Relaxed structures from a DFT study of Ge on Se's site in As2Se3 (P21/c)

They can include metastable forms and reference structures, such as a clean host or a free molecule. Learned potentials proposed many of the starting structures, and made any amorphous part.

A periodic cell (As24GeSe35, charge -2), relaxed in r2SCAN+rVV10:
60
Lattice="0 9.9959 0 0.1042 0 12.0943 12.9675 0 0.0064" pbc="T T T"
As 7.818 6.68 0.023
As 4.153 6.957 0.002
As 12.505 6.728 0.186
Se 8.544 8.736 1.045
Se 0.233 8.713 1.304
Se 1.933 2.049 1.462
Se 6.299 2.025 1.477
Se 10.613 2.065 1.46
Se 4.08 8.797 1.536
Se 10.819 5.917 1.775
Se 6.472 5.874 1.928
Se 1.994 5.564 1.965
As 10.197 8.059 2.698
As 5.934 8.011 2.929
As 1.605 7.622 3.007
As 4.853 3.014 3.191
As 9.218 3.113 3.183
As 0.608 3.189 3.176
Se 8.619 0.974 4.138
Se 4.298 0.886 4.217
Se 12.937 0.984 4.191
Se 8.91 7.088 4.497
Se 4.702 6.968 4.729
Se 12.912 6.946 4.77
Se 2.226 3.789 4.86
Se 6.391 3.824 4.891
Se 10.75 3.86 4.886
As 2.737 1.7 5.923
As 7.098 1.754 5.871
As 11.436 1.767 5.895
As 10.439 8.277 6.034
As 6.181 8.213 6.24
As 1.466 8.256 6.162
Se 2.233 6.222 7.186
Se 6.911 6.223 7.31
Ge 10.543 6.106 7.428
Se 4.163 2.907 7.532
Se 8.479 2.977 7.492
Se 12.87 2.986 7.5
Se 4.527 9.084 7.819
Se 8.931 9.249 7.753
Se 0.121 9.11 7.961
As 3.904 6.951 8.748
As 8.669 7.117 8.808
As 12.429 6.969 8.939
As 7.117 1.897 9.2
As 11.437 1.998 9.207
As 2.776 1.88 9.265
Se 2.229 4.037 10.212
Se 6.484 4.014 10.191
Se 10.822 4.121 10.212
Se 2.636 7.981 10.565
Se 11.203 8.003 10.738
Se 6.211 7.771 10.817
Se 8.715 1.169 10.863
Se 12.951 1.211 10.934
Se 4.334 1.118 10.961
As 4.989 3.205 11.945
As 9.311 3.238 11.927
As 0.685 3.287 11.936

A periodic cell (As24GeSe35), relaxed in r2SCAN+rVV10:
60
Lattice="0 9.9959 0 0.1042 0 12.0943 12.9675 0 0.0064" pbc="T T T"
As 3.894 6.738 0.117
As 8.171 6.733 0.173
As 12.436 6.755 0.264
Se 4.547 8.801 1.145
Se 0.174 8.821 1.22
Se 8.78 8.828 1.171
Se 1.879 2.009 1.49
Se 6.249 2.051 1.494
Se 10.525 2.118 1.514
Se 2.376 5.921 1.839
Se 6.643 5.902 1.884
Se 10.915 5.926 1.981
As 1.864 8.071 2.785
As 6.093 8.042 2.851
As 10.27 8.05 2.917
As 0.479 3.048 3.203
As 4.793 3.03 3.193
As 9.136 3.195 3.223
Se 4.223 0.897 4.178
Se 12.781 0.945 4.198
Se 8.57 1.056 4.181
Se 0.448 7.003 4.528
Se 4.647 7.029 4.559
Se 8.804 7.046 4.58
Se 2.049 3.773 4.894
Se 6.311 3.825 4.898
Se 10.703 3.927 4.941
As 2.695 1.695 5.903
As 7.035 1.783 5.918
As 11.31 1.821 5.93
As 10.069 8.502 6.114
As 1.874 8.103 6.152
As 6.022 8.253 6.188
Ge 11.581 6.684 6.808
Se 2.468 6.076 7.241
Se 6.671 6.185 7.22
Se 4.111 2.872 7.528
Se 8.422 3.004 7.541
Se 12.774 2.951 7.548
Se 12.978 8.693 7.744
Se 4.495 9.052 7.922
Se 8.696 9.149 7.957
As 3.988 6.921 8.931
As 8.261 6.968 8.871
As 12.43 6.698 9.121
As 11.348 1.933 9.239
As 2.73 1.867 9.267
As 7.026 1.974 9.262
Se 2.135 3.999 10.227
Se 6.428 4.093 10.242
Se 10.768 4.068 10.215
Se 2.553 7.916 10.63
Se 6.868 7.907 10.636
Se 11.113 7.894 10.728
Se 12.878 1.131 10.932
Se 8.597 1.221 10.947
Se 4.314 1.152 10.951
As 0.598 3.192 11.94
As 4.927 3.231 11.964
As 9.246 3.29 11.961

A periodic cell (As24GeSe35, charge +2), relaxed in r2SCAN+rVV10:
60
Lattice="0 9.9959 0 0.1042 0 12.0943 12.9675 0 0.0064" pbc="T T T"
As 3.788 6.785 0.138
As 8.207 6.751 0.238
Se 0.069 8.852 1.101
Se 4.465 8.806 1.23
Se 8.854 8.774 1.334
Se 1.992 2.043 1.448
Se 6.262 2.079 1.514
Se 10.462 2.153 1.492
Se 2.208 5.928 1.802
Se 11.021 5.893 1.787
Se 6.641 5.881 1.896
As 1.635 8.044 2.782
As 6.029 7.984 2.887
As 10.54 7.982 2.922
As 0.615 3.072 3.173
As 4.842 3.136 3.223
As 8.964 3.108 3.152
Se 8.538 0.947 4.124
Se 12.964 0.935 4.158
Se 4.313 0.983 4.205
Se 4.615 6.962 4.595
Se 0.303 7.053 4.607
Se 10.783 3.845 4.769
Se 9.268 6.994 4.834
Se 2.115 3.844 4.899
Se 6.427 3.848 4.926
As 11.313 1.661 5.736
As 6.972 1.698 5.83
As 2.786 1.792 5.937
As 1.8 8.251 6.147
As 6.073 8.145 6.173
As 10.521 8.416 6.456
Ge 10.175 4.595 7.2
Se 6.694 6.134 7.323
Se 2.357 6.211 7.264
Se 8.527 2.625 7.549
Se 4.212 2.999 7.532
Se 12.402 3.11 7.506
Se 4.577 9.069 7.883
Se 8.749 9.117 7.926
Se 0.364 9.207 7.885
As 12.021 7.254 8.316
As 3.934 6.981 8.922
As 8.249 6.998 8.968
As 2.829 1.967 9.24
As 6.876 1.873 9.404
As 11.251 1.891 9.403
Se 2.215 4.08 10.221
Se 6.496 4.104 10.228
Se 10.716 4.077 10.286
Se 11.097 8.061 10.436
Se 2.52 8.015 10.619
Se 6.867 7.939 10.731
Se 4.46 1.213 10.912
Se 12.97 1.212 10.918
Se 8.527 1.156 11.022
As 0.694 3.278 11.938
As 4.978 3.321 11.989
As 9.099 3.292 11.974
As 12.56 6.808 12.076

A periodic cell (As24GeSe35, charge -1, atomic moments summing to 0.6 μB), relaxed in r2SCAN+rVV10:
60
Lattice="0 9.9959 0 0.1042 0 12.0943 12.9675 0 0.0064" pbc="T T T"
As 7.797 6.676 0.063
As 12.529 6.705 0.202
Se 8.564 8.74 1.039
Se 0.206 8.737 1.265
Se 1.936 2.023 1.478
Se 6.308 2.017 1.478
Se 10.597 2.087 1.5
Se 4.07 8.828 1.486
Se 10.837 5.9 1.779
Se 2.042 5.619 1.926
Se 6.424 5.9 1.938
As 10.221 8.06 2.66
As 1.631 7.684 2.947
As 5.897 8.05 2.913
As 4.856 2.995 3.19
As 0.622 3.183 3.179
As 9.203 3.158 3.218
Se 4.3 0.873 4.222
Se 8.641 1.01 4.158
Se 12.902 1.01 4.187
Se 8.891 7.086 4.446
Se 12.967 6.945 4.731
Se 4.648 7 4.701
Se 2.232 3.796 4.865
Se 6.387 3.811 4.89
Se 10.758 3.914 4.939
As 2.747 1.708 5.922
As 7.096 1.749 5.887
As 11.436 1.811 5.918
As 10.42 8.289 5.942
As 1.509 8.237 6.137
As 6.133 8.215 6.217
Se 2.248 6.208 7.184
Se 6.846 6.173 7.233
Se 4.17 2.91 7.534
Se 8.484 2.952 7.518
Se 12.859 3.024 7.53
Ge 10.581 6.295 7.474
Se 4.52 9.059 7.837
Se 8.946 9.118 7.792
Se 0.096 9.044 7.924
As 3.906 6.927 8.77
As 8.567 6.963 8.781
As 12.531 6.915 8.962
As 7.109 1.899 9.237
As 11.441 1.99 9.234
As 2.788 1.883 9.269
Se 2.235 4.028 10.231
Se 6.478 4.023 10.2
Se 10.855 4.113 10.24
Se 2.605 7.977 10.555
Se 11.211 7.932 10.704
Se 6.24 7.838 10.847
Se 8.719 1.175 10.89
Se 12.962 1.186 10.94
Se 4.345 1.115 10.961
As 9.311 3.249 11.945
As 0.688 3.256 11.95
As 4.989 3.199 11.953
As 4.231 6.965 12.083

A periodic cell (As24GeSe35, charge +1, atomic moments summing to 0.6 μB), relaxed in r2SCAN+rVV10:
60
Lattice="0 9.9959 0 0.1042 0 12.0943 12.9675 0 0.0064" pbc="T T T"
As 3.822 6.687 0.156
As 8.135 6.731 0.161
As 12.456 6.685 0.243
Se 8.795 8.823 1.126
Se 0.137 8.778 1.221
Se 4.359 8.776 1.211
Se 1.877 1.984 1.491
Se 6.272 2.041 1.488
Se 10.537 2.125 1.516
Se 2.298 5.869 1.885
Se 10.878 5.903 1.93
Se 6.606 5.951 1.889
As 1.804 8.039 2.789
As 10.277 8.043 2.863
As 6.004 8.074 2.866
As 0.483 3.03 3.202
As 4.804 3.006 3.185
As 9.16 3.219 3.226
Se 4.252 0.874 4.183
Se 12.766 0.937 4.2
Se 8.588 1.074 4.17
Se 4.621 7.012 4.583
Se 8.786 7.073 4.556
Se 0.355 6.891 4.667
Se 2.064 3.747 4.887
Se 6.309 3.839 4.886
Se 10.731 3.97 4.941
As 2.711 1.679 5.898
As 7.055 1.809 5.911
As 11.324 1.866 5.935
As 10.025 8.596 5.998
As 1.899 8.057 6.178
As 5.975 8.262 6.213
Ge 11.667 6.888 6.789
Se 6.622 6.187 7.225
Se 2.473 6.027 7.279
Se 4.123 2.862 7.519
Se 8.431 3.035 7.53
Se 12.804 2.983 7.54
Se 0.109 8.823 7.799
Se 4.422 9.041 7.933
Se 8.75 9.087 7.95
As 8.213 6.909 8.886
As 3.992 6.899 8.963
As 12.696 6.735 9.098
As 11.359 1.968 9.228
As 2.742 1.873 9.265
As 7.049 1.992 9.251
Se 2.145 3.995 10.243
Se 6.43 4.096 10.245
Se 10.804 4.094 10.216
Se 11.194 7.822 10.643
Se 2.528 7.9 10.649
Se 6.835 7.921 10.622
Se 12.876 1.136 10.923
Se 4.337 1.156 10.94
Se 8.627 1.235 10.928
As 0.598 3.179 11.953
As 4.941 3.224 11.975
As 9.267 3.302 11.953

A periodic cell (As24GeSe35, charge -2), relaxed in r2SCAN+rVV10:
60
Lattice="0 9.9959 0 0.1042 0 12.0943 12.9675 0 0.0064" pbc="T T T"
As 3.614 6.72 0.186
As 8.102 6.733 0.166
As 12.544 6.773 0.261
Se 4.376 8.805 1.15
Se 8.773 8.79 1.196
Se 12.81 8.955 1.25
Se 2.097 2.094 1.359
Se 10.59 1.932 1.461
Se 6.224 2.053 1.495
Se 2.017 6.054 1.812
Se 6.562 5.929 1.874
Se 10.978 5.895 1.936
As 5.93 8.065 2.823
As 10.305 8.009 2.906
As 1.375 8.52 3.031
As 0.607 3.013 3.07
As 9.228 2.934 3.22
As 4.775 3.032 3.21
Se 4.255 0.848 4.096
Ge 0.484 0.81 4.232
Se 8.473 0.861 4.21
Se 8.901 6.936 4.606
Se 0.206 7.085 4.641
Se 4.534 7.074 4.569
Se 6.412 3.845 4.808
Se 10.866 3.531 4.87
Se 2.088 3.711 4.877
As 2.465 1.465 5.669
As 11.57 1.442 5.867
As 6.981 1.816 5.919
As 10.305 8.145 6.214
As 5.981 8.25 6.185
As 1.633 8.215 6.271
Se 2.413 6.138 7.197
Se 10.93 6.087 7.28
Se 6.608 6.194 7.251
Se 12.818 2.789 7.489
Se 8.471 2.972 7.488
Se 4.42 3.255 7.583
Se 4.495 9.107 7.913
Se 8.801 9.065 7.911
Se 0.122 9.004 7.994
As 3.904 6.966 8.916
As 8.213 6.953 8.913
As 2.961 2.153 9.039
As 12.481 6.871 8.976
As 6.936 2.137 9.2
As 11.428 1.904 9.28
Se 10.792 4.038 10.239
Se 2.263 4.189 10.183
Se 6.625 4.21 10.38
Se 2.456 8.009 10.6
Se 11.104 7.918 10.66
Se 6.812 7.956 10.653
Se 4.393 1.284 10.849
Se 8.523 1.194 10.878
Se 0.111 1.272 10.909
As 0.795 3.357 11.919
As 9.26 3.18 11.953
As 4.967 3.302 11.977

A periodic cell (As24GeSe35), relaxed in r2SCAN+rVV10:
60
Lattice="0 9.9959 0 0.1042 0 12.0943 12.9675 0 0.0064" pbc="T T T"
As 3.793 6.749 0.128
As 8.126 6.763 0.13
As 12.467 6.841 0.163
Se 4.468 8.807 1.156
Se 8.744 8.824 1.179
Se 0.178 8.896 1.188
Se 1.929 2.074 1.348
Se 6.203 2.101 1.466
Se 10.572 2.055 1.479
Se 2.276 5.931 1.849
Se 6.611 5.917 1.849
Se 10.949 5.989 1.874
As 6.028 8.033 2.843
As 0.34 2.955 2.947
As 1.724 8.063 2.859
As 10.31 8.088 2.869
As 4.814 3.053 3.22
As 9.163 3.071 3.222
Se 4.332 0.86 4.113
Se 8.557 0.931 4.167
Ge 0.388 1.073 4.545
Se 0.294 7.037 4.555
Se 4.629 7.012 4.57
Se 8.938 7.046 4.59
Se 6.396 3.8 4.884
Se 10.704 3.807 4.894
Se 1.7 3.378 4.963
As 7.07 1.743 5.92
As 11.352 1.728 5.949
As 2.934 1.439 5.977
As 1.711 8.206 6.168
As 6.044 8.219 6.178
As 10.349 8.249 6.203
Se 2.344 6.12 7.172
Se 6.718 6.17 7.216
Se 11.018 6.192 7.237
Se 4.196 2.969 7.468
Se 8.432 2.983 7.54
Se 12.695 2.888 7.59
Se 4.528 9.035 7.903
Se 0.217 9.084 7.893
Se 8.84 9.099 7.921
As 3.897 6.901 8.864
As 8.261 6.969 8.902
As 12.578 6.976 8.913
As 2.757 1.989 9.186
As 7.007 1.993 9.251
As 11.263 1.97 9.303
Se 2.185 4.126 10.122
Se 6.434 4.118 10.235
Se 10.708 4.117 10.267
Se 2.516 7.959 10.585
Se 6.824 7.966 10.609
Se 11.174 8.03 10.62
Se 4.276 1.22 10.914
Se 12.922 1.251 10.917
Se 8.537 1.226 10.977
As 0.664 3.326 11.858
As 4.892 3.296 11.94
As 9.227 3.286 11.995

A periodic cell (As24GeSe35, charge +2), relaxed in r2SCAN+rVV10:
60
Lattice="0 9.9959 0 0.1042 0 12.0943 12.9675 0 0.0064" pbc="T T T"
As 3.807 6.702 0.092
As 8.047 6.718 0.112
As 12.436 6.743 0.147
Se 8.77 8.798 1.137
Se 4.352 8.802 1.165
Se 0.209 8.858 1.226
Se 6.319 1.912 1.484
Se 10.632 1.971 1.538
Se 1.677 1.981 1.746
Se 11.002 5.819 1.848
Se 2.3 5.879 1.848
Se 6.537 5.939 1.862
As 10.123 7.802 2.808
As 2.059 8.061 2.791
As 5.959 8.066 2.853
As 4.901 2.956 3.174
As 9.11 2.958 3.193
As 0.431 3.271 3.465
Ge 12.059 9.382 3.469
Se 8.569 0.85 4.229
Se 4.268 0.911 4.293
Se 0.297 7.308 4.498
Se 4.554 7.048 4.578
Se 8.808 7.01 4.659
Se 2.264 3.958 4.824
Se 6.444 3.79 4.85
Se 10.552 3.887 4.898
As 12.019 2.064 5.397
As 7.089 1.758 5.949
As 2.78 1.925 5.972
As 5.942 8.314 6.193
As 10.293 8.256 6.222
As 1.706 8.428 6.3
Se 6.689 6.234 7.163
Se 10.977 6.202 7.234
Se 2.251 6.259 7.168
Se 12.938 3.143 7.425
Se 8.521 2.958 7.538
Se 4.165 3.067 7.619
Se 0.091 9.134 7.946
Se 4.444 9.067 7.944
Se 8.828 9.11 7.928
As 3.833 6.917 8.873
As 8.222 6.965 8.888
As 12.553 6.959 8.91
As 11.495 2.009 9.092
As 7.129 1.948 9.263
As 2.734 2.029 9.326
Se 10.888 4.076 10.198
Se 6.55 4.044 10.301
Se 2.148 4.093 10.439
Se 2.477 7.938 10.623
Se 6.792 7.971 10.603
Se 11.128 7.93 10.661
Se 8.771 1.135 10.867
Se 4.313 1.18 10.942
Se 12.968 1.157 10.857
As 9.395 3.175 11.912
As 5.024 3.186 12.012
As 0.517 3.164 12.053

A periodic cell (As24GeSe35, charge -1, atomic moments summing to 0.5 μB), relaxed in r2SCAN+rVV10:
60
Lattice="0 9.9959 0 0.1042 0 12.0943 12.9675 0 0.0064" pbc="T T T"
As 8.082 6.731 0.171
As 3.657 6.769 0.187
As 12.447 6.823 0.212
Se 4.394 8.827 1.189
Se 8.728 8.788 1.212
Se 12.908 8.939 1.281
Se 2.083 2.101 1.372
Se 6.274 2.079 1.441
Se 10.6 1.994 1.456
Se 6.541 5.919 1.879
Se 10.933 5.924 1.908
Se 2.107 6.039 1.864
As 5.941 8.043 2.865
As 10.276 8.021 2.915
As 1.512 8.264 2.964
As 0.589 2.956 3.111
As 9.245 3.001 3.225
As 4.861 3.084 3.161
Se 4.271 0.937 4.103
Se 8.532 0.88 4.152
Ge 0.443 0.755 4.269
Se 0.213 7.037 4.631
Se 4.527 7.04 4.588
Se 8.883 6.962 4.622
Se 2.077 3.816 4.817
Se 10.848 3.616 4.888
Se 6.43 3.812 4.852
As 2.705 1.716 5.802
As 11.589 1.526 5.886
As 7.057 1.746 5.886
As 5.962 8.221 6.199
As 10.284 8.189 6.221
As 1.603 8.259 6.228
Se 2.314 6.191 7.229
Se 10.939 6.135 7.277
Se 6.585 6.165 7.26
Se 8.505 2.924 7.475
Se 12.854 2.857 7.503
Se 4.196 3.018 7.472
Se 4.467 9.091 7.918
Se 8.767 9.054 7.927
Se 0.099 9.064 7.963
As 8.179 6.933 8.918
As 3.845 6.977 8.929
As 12.485 6.934 8.962
As 2.808 2.002 9.167
As 7.075 1.982 9.207
As 11.444 1.944 9.257
Se 2.234 4.125 10.156
Se 6.549 4.109 10.215
Se 10.815 4.074 10.233
Se 2.43 8.022 10.63
Se 6.788 7.943 10.656
Se 11.086 7.978 10.662
Se 4.369 1.232 10.868
Se 8.623 1.182 10.906
Se 13.034 1.252 10.938
As 9.299 3.227 11.948
As 0.76 3.325 11.931
As 4.982 3.289 11.915

A periodic cell (As24GeSe35, charge +1, atomic moments summing to 0.6 μB), relaxed in r2SCAN+rVV10:
60
Lattice="0 9.9959 0 0.1042 0 12.0943 12.9675 0 0.0064" pbc="T T T"
As 3.806 6.765 0.111
As 8.116 6.773 0.13
As 12.458 6.824 0.152
Se 4.463 8.814 1.165
Se 8.746 8.822 1.193
Se 0.152 8.864 1.21
Se 1.978 2.051 1.325
Se 6.215 2.111 1.47
Se 10.58 2.085 1.485
Se 2.293 5.925 1.83
Se 6.601 5.911 1.843
Se 10.917 5.954 1.845
As 0.414 3.069 2.835
As 6.021 8.023 2.846
As 1.712 8.026 2.862
As 10.305 8.044 2.869
As 4.831 3.081 3.217
As 9.173 3.069 3.219
Se 4.314 0.878 4.089
Se 8.638 0.933 4.195
Ge 0.239 1.261 4.519
Se 0.284 7.002 4.556
Se 4.614 6.998 4.563
Se 8.928 7.001 4.592
Se 10.835 3.832 4.833
Se 6.415 3.798 4.891
Se 1.662 3.379 4.972
As 7.093 1.732 5.91
As 2.946 1.455 5.96
As 11.243 1.846 6.087
As 1.699 8.178 6.166
As 6.021 8.208 6.168
As 10.337 8.211 6.195
Se 2.35 6.114 7.183
Se 6.672 6.169 7.232
Se 11.014 6.166 7.245
Se 4.212 2.926 7.452
Se 8.443 2.967 7.547
Se 12.672 2.958 7.664
Se 0.208 9.071 7.882
Se 4.496 9.058 7.879
Se 8.83 9.074 7.907
As 3.894 6.932 8.872
As 8.231 6.957 8.907
As 12.585 6.965 8.914
As 2.778 1.952 9.189
As 7.018 1.963 9.264
As 11.263 1.95 9.371
Se 2.208 4.109 10.088
Se 6.459 4.105 10.221
Se 10.707 4.106 10.29
Se 2.504 7.976 10.593
Se 6.816 7.981 10.612
Se 11.17 8.013 10.614
Se 4.305 1.216 10.913
Se 12.938 1.225 10.945
Se 8.554 1.211 10.989
As 0.708 3.315 11.832
As 4.913 3.306 11.932
As 9.204 3.289 12

A periodic cell (As24GeSe35, charge -2), relaxed in r2SCAN+rVV10:
60
Lattice="0 9.9959 0 0.1042 0 12.0943 12.9675 0 0.0064" pbc="T T T"
As 3.789 6.746 0.205
As 8.127 6.69 0.176
As 12.441 6.72 0.166
Se 0.064 8.846 1.069
Se 4.592 8.811 1.131
Se 8.777 8.743 1.181
Se 1.966 2.156 1.448
Se 10.616 1.992 1.459
Se 6.168 2.063 1.457
Se 6.615 5.888 1.936
Se 10.981 5.864 1.92
Se 2.175 6.047 1.943
As 1.664 8.241 2.789
As 6.048 8.037 2.884
As 10.415 7.993 2.88
As 0.485 3.239 3.079
As 9.231 2.971 3.214
As 4.737 3.075 3.173
Se 4.147 0.928 4.136
Se 8.533 0.853 4.158
Se 12.992 0.53 4.339
Se 9.012 6.989 4.614
Se 4.563 7.104 4.603
Ge 12.906 7.91 4.64
Se 6.362 3.777 4.831
Se 1.968 3.881 4.785
Se 10.843 3.571 4.895
As 11.448 1.464 5.942
As 2.646 1.738 5.866
As 7.003 1.711 5.863
As 6.047 8.237 6.218
As 10.436 8.156 6.228
As 1.718 8.42 6.33
Se 6.703 6.143 7.188
Se 11.09 6.093 7.257
Se 2.281 6.246 7.251
Se 4.145 2.985 7.402
Se 8.443 2.876 7.478
Se 12.787 2.862 7.483
Se 8.832 9.024 7.959
Se 4.614 9.058 7.988
Se 0.139 9.125 8.077
As 3.924 6.9 8.899
As 8.258 6.892 8.896
As 12.584 6.938 8.962
As 2.73 2.04 9.141
As 7.023 1.918 9.225
As 11.421 1.925 9.271
Se 2.209 4.189 10.109
Se 10.726 4.047 10.217
Se 6.488 4.056 10.213
Se 2.556 7.943 10.647
Se 6.814 7.851 10.625
Se 11.088 7.891 10.653
Se 8.58 1.136 10.918
Se 4.258 1.221 10.85
Se 13.021 1.289 10.941
As 4.902 3.266 11.906
As 0.74 3.371 11.947
As 9.264 3.186 11.961

A periodic cell (As24GeSe35, charge -2, atomic moments summing to 1 μB), relaxed in r2SCAN+rVV10:
60
Lattice="0 9.9959 0 0.1042 0 12.0943 12.9675 0 0.0064" pbc="T T T"
As 8.16 6.738 0.145
As 12.374 6.721 0.096
As 3.818 6.798 0.123
Se 0.042 8.769 1.122
Se 8.86 8.73 1.235
Se 4.534 8.826 1.167
Se 10.608 1.981 1.485
Se 1.919 2.064 1.481
Se 6.221 2.06 1.497
Se 10.912 5.73 1.837
Se 2.269 5.972 1.826
Se 6.602 5.899 1.858
As 10.467 7.83 2.94
As 1.57 8.025 2.86
As 6.065 8.028 2.858
As 9.219 3.03 3.2
As 0.434 3.065 3.172
As 4.851 3.094 3.234
Se 12.91 0.872 4.213
Se 4.17 0.977 4.197
Se 8.645 0.841 4.269
Se 8.964 6.949 4.62
Ge 12.954 6.988 4.58
Se 4.616 7.081 4.585
Se 10.788 3.796 4.827
Se 6.471 3.79 4.878
Se 1.939 3.916 4.851
As 7.118 1.706 5.919
As 11.379 1.659 5.912
As 2.666 1.834 5.905
As 1.517 8.334 6.147
As 6.084 8.247 6.175
As 10.453 8.162 6.181
Se 6.701 6.182 7.229
Se 2.316 6.331 7.197
Se 10.966 6.059 7.314
Se 12.79 2.938 7.493
Se 4.107 3.037 7.493
Se 8.51 2.955 7.526
Se 4.598 9.145 7.892
Se 8.881 9.076 7.864
Se 12.949 9.118 7.893
As 8.292 6.946 8.889
As 12.499 6.937 8.928
As 3.94 7.041 8.86
As 11.412 1.95 9.233
As 2.727 2.001 9.22
As 7.092 1.978 9.257
Se 2.144 4.115 10.232
Se 10.819 4.089 10.223
Se 6.517 4.103 10.256
Se 11.051 7.933 10.623
Se 2.538 8.026 10.603
Se 6.878 7.96 10.616
Se 4.302 1.227 10.899
Se 8.625 1.177 10.947
Se 12.99 1.199 10.909
As 9.338 3.227 11.984
As 0.633 3.266 11.956
As 4.957 3.277 11.955

A periodic cell (As24GeSe35), relaxed in r2SCAN+rVV10:
60
Lattice="0 9.9959 0 0.1042 0 12.0943 12.9675 0 0.0064" pbc="T T T"
As 8.139 6.61 0.185
As 3.855 6.678 0.24
As 12.539 6.731 0.191
Se 0.224 8.868 1.035
Se 8.783 8.7 1.127
Se 4.646 8.763 1.102
Se 1.901 2.026 1.429
Se 10.5 1.988 1.439
Se 6.191 2.006 1.452
Se 6.639 5.862 1.969
Se 11.105 5.929 1.989
Se 2.282 6.056 2.039
As 10.391 8.064 2.845
As 1.847 8.298 2.758
As 6.106 8.033 2.887
As 0.463 2.952 3.14
As 4.783 3.035 3.164
As 9.093 3.005 3.157
Se 12.667 0.742 4.136
Se 4.183 0.913 4.161
Se 8.502 0.883 4.154
Se 4.6 7.149 4.611
Se 9.03 7.065 4.607
Ge 0.116 8.088 4.602
Se 1.928 3.785 4.815
Se 6.344 3.791 4.845
Se 10.665 3.747 4.851
As 2.677 1.74 5.881
As 6.992 1.726 5.876
As 11.242 1.697 5.938
As 6.108 8.238 6.235
As 10.39 8.279 6.255
As 1.803 8.584 6.402
Se 2.332 6.373 7.106
Se 6.776 6.125 7.152
Se 11.158 6.204 7.172
Se 4.068 2.945 7.484
Se 8.418 2.907 7.491
Se 12.708 2.903 7.477
Se 8.841 9.015 8.017
Se 4.728 9.002 8.087
Se 0.174 9.178 8.134
As 8.304 6.837 8.894
As 3.979 6.86 8.868
As 12.635 6.965 8.942
As 2.66 1.929 9.222
As 7.017 1.881 9.214
As 11.324 1.918 9.24
Se 6.433 4.01 10.191
Se 10.738 4.05 10.207
Se 2.107 4.07 10.194
Se 6.837 7.765 10.624
Se 2.621 7.866 10.644
Se 11.15 7.851 10.67
Se 8.575 1.13 10.902
Se 4.225 1.155 10.899
Se 12.914 1.205 10.91
As 4.909 3.218 11.915
As 9.217 3.203 11.916
As 0.58 3.27 11.924

A periodic cell (As24GeSe35, charge +2), relaxed in r2SCAN+rVV10:
60
Lattice="0 9.9959 0 0.1042 0 12.0943 12.9675 0 0.0064" pbc="T T T"
As 3.832 6.585 0.073
As 12.483 6.707 0.085
As 8.064 6.686 0.218
Se 0.291 8.757 1.108
Se 8.766 8.775 1.126
Se 4.059 8.707 1.365
Se 1.93 1.946 1.451
Se 6.239 1.95 1.466
Se 10.536 2.004 1.454
Se 2.281 5.693 1.754
Se 10.983 5.929 1.841
Se 6.51 5.946 1.954
As 1.976 7.922 2.594
As 10.329 8.051 2.807
As 5.955 8.071 2.926
As 0.523 2.917 3.163
As 4.811 2.978 3.161
As 9.128 3.041 3.153
Se 12.684 0.797 4.189
Se 4.223 0.884 4.21
Se 8.532 0.939 4.18
Se 8.865 7.025 4.503
Se 4.633 7.085 4.697
Se 2.003 3.804 4.817
Se 6.341 3.797 4.844
Se 10.709 3.826 4.822
Ge 12.92 8.296 5.295
As 2.7 1.778 5.907
As 7.028 1.768 5.91
As 11.264 1.814 5.958
As 10.12 8.339 6.157
As 6.159 8.25 6.301
As 2.22 8.512 6.318
Se 2.442 6.305 7.117
Se 11.102 6.316 7.076
Se 6.767 6.106 7.215
Se 4.113 2.948 7.511
Se 8.447 2.971 7.507
Se 12.742 3.011 7.5
Se 0.204 9.229 7.717
Se 8.735 9.042 8.023
Se 4.757 8.972 8.142
As 12.631 7.07 8.804
As 4.085 6.785 8.887
As 8.218 6.883 8.981
As 2.716 1.907 9.237
As 7.065 1.934 9.232
As 11.359 1.968 9.235
Se 2.147 4.028 10.224
Se 6.459 4.041 10.23
Se 10.809 4.085 10.234
Se 2.597 7.807 10.558
Se 11.203 7.962 10.562
Se 6.748 7.875 10.698
Se 4.288 1.148 10.921
Se 12.92 1.131 10.89
Se 8.642 1.17 10.893
As 0.611 3.167 11.932
As 9.264 3.233 11.934
As 4.969 3.192 11.952

A periodic cell (As24GeSe35, charge -1, atomic moments summing to 0.5 μB), relaxed in r2SCAN+rVV10:
60
Lattice="0 9.9959 0 0.1042 0 12.0943 12.9675 0 0.0064" pbc="T T T"
As 3.787 6.74 0.217
As 8.095 6.66 0.179
As 12.44 6.729 0.168
Se 4.576 8.804 1.133
Se 0.056 8.859 1.058
Se 8.761 8.716 1.166
Se 1.985 2.152 1.424
Se 6.209 2.05 1.455
Se 10.588 1.978 1.451
Se 6.583 5.888 1.947
Se 10.983 5.861 1.928
Se 2.191 6.079 1.975
As 1.677 8.284 2.773
As 6.041 8.045 2.892
As 10.387 7.992 2.87
As 0.541 3.187 3.089
As 9.213 2.973 3.203
As 4.803 3.07 3.179
Se 4.179 0.937 4.137
Se 8.548 0.85 4.155
Se 12.906 0.607 4.284
Se 8.982 7 4.607
Se 4.548 7.131 4.609
Ge 12.922 7.967 4.625
Se 6.402 3.778 4.849
Se 2.007 3.875 4.814
Se 10.82 3.63 4.878
As 11.391 1.535 5.931
As 7.046 1.711 5.875
As 2.675 1.769 5.859
As 6.049 8.244 6.22
As 10.381 8.194 6.229
As 1.712 8.486 6.35
Se 6.685 6.146 7.186
Se 11.055 6.129 7.233
Se 2.3 6.321 7.185
Se 4.137 2.977 7.441
Se 8.472 2.893 7.486
Se 12.77 2.87 7.488
Se 8.802 9.026 7.97
Se 4.651 9.064 8.034
Se 0.108 9.132 8.093
As 3.937 6.926 8.89
As 8.238 6.883 8.9
As 12.55 6.944 8.952
As 7.053 1.917 9.222
As 2.738 1.98 9.174
As 11.397 1.918 9.258
Se 2.182 4.123 10.137
Se 10.752 4.043 10.218
Se 6.506 4.055 10.204
Se 6.793 7.837 10.632
Se 2.555 7.938 10.646
Se 11.069 7.879 10.657
Se 8.597 1.139 10.919
Se 4.291 1.206 10.871
Se 13.005 1.257 10.929
As 0.686 3.337 11.912
As 4.941 3.264 11.909
As 9.264 3.195 11.955
